Relaxed structures: CV2

In CV2, one C atom in 9 was replaced by S or Br. All runs used one cell of 27 atoms, in which the atoms and the lattice relaxed.

S substituting for C in CV2 (P-3m1), 1 in 9, relaxed in r2SCAN (our DFT code):
{"group": "R-3m", "cell": {"a": 8.754, "c": 13.543}, "sites": [["C", "6c", 0, 0, 0.3337], ["C", "18f", 0, 0.3359, 0], ["S", "3a", 0, 0, 0], ["V", "18h", 0.095, 0.5475, 0.5779], ["V", "18h", 0.1105, 0.221, 0.5821], ["V", "18h", 0.1111, 0.2221, 0.2502]]}

S substituting for C in CV2 (P-3m1), 1 in 9, relaxed in PBEsol (our DFT code):
{"group": "R-3m", "cell": {"a": 8.702, "c": 13.464}, "sites": [["C", "6c", 0, 0, 0.3336], ["C", "18f", 0, 0.3357, 0], ["S", "3a", 0, 0, 0], ["V", "18h", 0.0944, 0.5472, 0.5782], ["V", "18h", 0.1105, 0.221, 0.5824], ["V", "18h", 0.1111, 0.2221, 0.2503]]}

S substituting for C in CV2 (P-3m1), 1 in 9, relaxed in r2SCAN+SOC (our DFT code):
{"group": "R-3m", "cell": {"a": 8.753, "c": 13.544}, "sites": [["C", "6c", 0, 0, 0.3336], ["C", "18f", 0, 0.3359, 0], ["S", "3a", 0, 0, 0], ["V", "18h", 0.0951, 0.5475, 0.5778], ["V", "18h", 0.1105, 0.2209, 0.5821], ["V", "18h", 0.1111, 0.2222, 0.2501]]}

S substituting for C in CV2 (P-3m1), 1 in 9, relaxed in MS0 (VASP):
{"group": "R-3m", "cell": {"a": 8.759, "c": 13.491}, "sites": [["C", "6c", 0, 0, 0.3338], ["C", "18f", 0, 0.3358, 0], ["S", "3a", 0, 0, 0], ["V", "18h", 0.096, 0.548, 0.5764], ["V", "18h", 0.1106, 0.2212, 0.5809], ["V", "18h", 0.111, 0.2219, 0.2488]]}

S substituting for C in CV2 (P-3m1), 1 in 9, relaxed in HSE06 (our DFT code):
{"group": "R-3m", "cell": {"a": 8.68, "c": 13.411}, "sites": [["C", "6c", 0, 0, 0.3337], ["C", "18f", 0, 0.3361, 0], ["S", "3a", 0, 0, 0], ["V", "18h", 0.0958, 0.5479, 0.5774], ["V", "18h", 0.1105, 0.221, 0.5818], ["V", "18h", 0.111, 0.2221, 0.2497]]}

Br substituting for C in CV2 (P-3m1), 1 in 9, relaxed in r2SCAN (our DFT code):
{"group": "R-3m", "cell": {"a": 8.818, "c": 13.62}, "sites": [["Br", "3a", 0, 0, 0], ["C", "6c", 0, 0, 0.3342], ["C", "18f", 0, 0.3363, 0], ["V", "18h", 0.0845, 0.5423, 0.5739], ["V", "18h", 0.1104, 0.2208, 0.5827], ["V", "18h", 0.1111, 0.5555, 0.9182]]}

Br substituting for C in CV2 (P-3m1), 1 in 9, relaxed in PBEsol (our DFT code):
{"group": "R-3m", "cell": {"a": 8.762, "c": 13.54}, "sites": [["Br", "3a", 0, 0, 0], ["C", "6c", 0, 0, 0.334], ["C", "18f", 0, 0.336, 0], ["V", "18h", 0.0844, 0.5422, 0.5743], ["V", "18h", 0.1104, 0.2209, 0.583], ["V", "18h", 0.111, 0.2221, 0.2517]]}

Br substituting for C in CV2 (P-3m1), 1 in 9, relaxed in r2SCAN+SOC (our DFT code):
{"group": "R-3m", "cell": {"a": 8.814, "c": 13.628}, "sites": [["Br", "3a", 0, 0, 0], ["C", "6c", 0, 0, 0.3341], ["C", "18f", 0, 0.3362, 0], ["V", "18h", 0.085, 0.5425, 0.5737], ["V", "18h", 0.1104, 0.2209, 0.5828], ["V", "18h", 0.1111, 0.5555, 0.9182]]}

Br substituting for C in CV2 (P-3m1), 1 in 9, relaxed in MS0 (VASP):
{"group": "R-3m", "cell": {"a": 8.817, "c": 13.564}, "sites": [["Br", "3a", 0, 0, 0], ["C", "6c", 0, 0, 0.3341], ["C", "18f", 0, 0.3364, 0], ["V", "18h", 0.0854, 0.5427, 0.5732], ["V", "18h", 0.1105, 0.221, 0.5814], ["V", "18h", 0.1107, 0.5553, 0.9163]]}

Br substituting for C in CV2 (P-3m1), 1 in 9, relaxed in HSE06 (our DFT code):
{"group": "R-3m", "cell": {"a": 8.745, "c": 13.476}, "sites": [["Br", "3a", 0, 0, 0], ["C", "6c", 0, 0, 0.3342], ["C", "18f", 0, 0.3368, 0], ["V", "18h", 0.0854, 0.5427, 0.5735], ["V", "18h", 0.1103, 0.2206, 0.5825], ["V", "18h", 0.1108, 0.5554, 0.9175]]}
